Trigonal V4Ga2PN from first principles

V4Ga2PN was built from V2GaN (P63/mmc) by making a 1 + 1 superlattice of N and P (0001) planes (on the ordered crystal's own axes).

How was it computed?
PBE: plane-wave DFT (Quantum ESPRESSO), gave the structure
SCAN: meta-GGA DFT (VASP), at the PBE geometry

Computing times, on virtual CPUs of a shared server
Method | k-points | One run
PBE (Quantum ESPRESSO) | 13×13×3 | 1.8 min on 8 CPUs
SCAN (VASP) | 13×13×3 | not given
One run is the wall time to compute the 8-atom cell from scratch, at fixed geometry with those k-points, plus any analysis of its bands, orbitals and charges, which differs between methods.

The density of states is a broadened average over interpolated bands, and can be 20% or more from the value at the Fermi level itself. The formation energy's elemental references include orthorhombic P.

Where are the atoms?
The crystal is trigonal, P-3m1 (No. 164), with a = 3.095 Å, c = 12.808 Å. Its sites are P 1b (0, 0, 1/2); N 1a (0, 0, 0); V 2d (2/3, 1/3, 0.3901), 2d (2/3, 1/3, 0.0751); Ga 2d (1/3, 2/3, 0.2356).

What does the calculation predict?
Property | PBE | SCAN
Formation energy (eV/atom) | −0.527 | n/a
Volume per atom (Å³) | 13.28 | n/a
Density of states within 0.4 eV of E_F (states/eV per atom) | 0.83 | 0.71

It has no band gap in PBE, and the states at the Fermi level are mainly V d. The machine-learned potential PET-MAD-S 1.6 has no result, as it relaxes the crystal to another structure.